Crystal record: CuGa5S8 (P-42m)

This crystal was modelled from CuGa5Se8 (P-42m) by replacing Se by S.

How was it computed?
We optimised the atoms and lattice with plane-wave PBEsol in GPAW, keeping the symmetry. We then ran r2SCAN (VASP) on the result. For comparison we relaxed it with the machine-learned potential PET-OMat-S+D3(BJ).

Computing times, on virtual CPUs of a shared server
Method | k-points | One run
PBEsol (GPAW) | 5×5×3 | 2.7 min on 2 CPUs
r2SCAN (VASP) | 5×5×3 | not given
PET-OMat-S+D3(BJ) | n/a | under 1 s on 1 CPU
One run is the wall time to compute the 14-atom cell from scratch, at fixed geometry with those k-points, plus any analysis of its bands, orbitals and charges, which differs between methods.

The formation energy's elemental references include the S8 molecule.

Where are the atoms?
Tetragonal, P-42m (No. 111), with a = 5.193 Å, c = 10.587 Å
Cu 1b (1/2, 1/2, 1/2)
Ga 4m (0, 1/2, 0.2555), 1a (0, 0, 0)
S 4n (0.266, 0.734, 0.1161), 4n (0.241, 0.241, 0.3819)

Ga has 4 S at 2.27 to 2.36 Å; Cu has 4 S at 2.28 Å.

What does the calculation predict?
Property | PBEsol | PET-OMat-S+D3(BJ) | r2SCAN
Band gap (eV) | 0.95 | n/a | 1.34
Formation energy (eV/atom) | −0.665 | −0.740 | n/a
Volume per atom (Å³) | 20.39 | 20.18 | n/a
Bulk modulus (GPa) | 49 | 51 | n/a
Harmonic-mean electron mass (m_e) | 0.189 | n/a | n/a
Harmonic-mean hole mass (m_e) | 1.28 | n/a | n/a
Shear modulus (GPa) | 29 | 33 | n/a
Debye temperature from elasticity (K) | 333 | 353 | n/a
Highest TO phonon at Γ (cm⁻¹) | 395 | 390 | n/a

In PBEsol the gap is indirect; the valence edge is mainly Cu d and S p; the conduction edge is mainly Ga s, S s and S p. In VASP, PBEsol gives a band gap of 1.08 eV.

What is known of its stability?
At 0 K, PBEsol finds no imaginary vibration at the zone centre.